BaPbZrRuO6 (P4mm)

BaPbZrRuO6 was modelled from BaPbZrTiO6 (P4mm) by replacing Ti by Ru.

PBE: plane-wave DFT (VASP), gave the structure
SevenNet-0: machine-learned potential, relaxed for itself

Computing times, on virtual CPUs of a shared server
Method | k-points | One run
PBE (VASP) | 8×8×4 | 5.6 min on 2 CPUs
SevenNet-0 | n/a | under 1 s on 1 CPU
One run is the wall time to compute the 10-atom cell from scratch, at fixed geometry with those k-points, plus any analysis of its bands, orbitals and charges, which differs between methods.

The density of states is a broadened average over interpolated bands, and can be 20% or more from the value at the Fermi level itself. PBE often misses the gap of magnetic compounds like this one. The spins were started parallel, and another order may lie lower.

The crystal is tetragonal, P4mm (No. 99), with a = 4.118 Å, c = 8.302 Å. Its sites are O 2c (0, 1/2, 0.288), 2c (0, 1/2, 0.789), 1b (1/2, 1/2, 0.017), 1b (1/2, 1/2, 0.538); Ru 1b (1/2, 1/2, 0.774); Zr 1b (1/2, 1/2, 0.264); Ba 1a (0, 0, 0.523); Pb 1a (0, 0, 0.992).

Method | Formation energy (eV/atom) | Spin moment per atom (μB) | Volume per atom (Å³) | Density of states at E_F (states/eV per atom)
PBE | −2.104 | 0.22 | 14.08 | 0.32
SevenNet-0 | −2.103 | n/a | 14.32 | n/a

It has no band gap in PBE, and the states at the Fermi level are mainly Ru d and O p.

At 0 K, SevenNet-0 finds it unstable, with imaginary vibration at the zone centre (down to 33i cm⁻¹).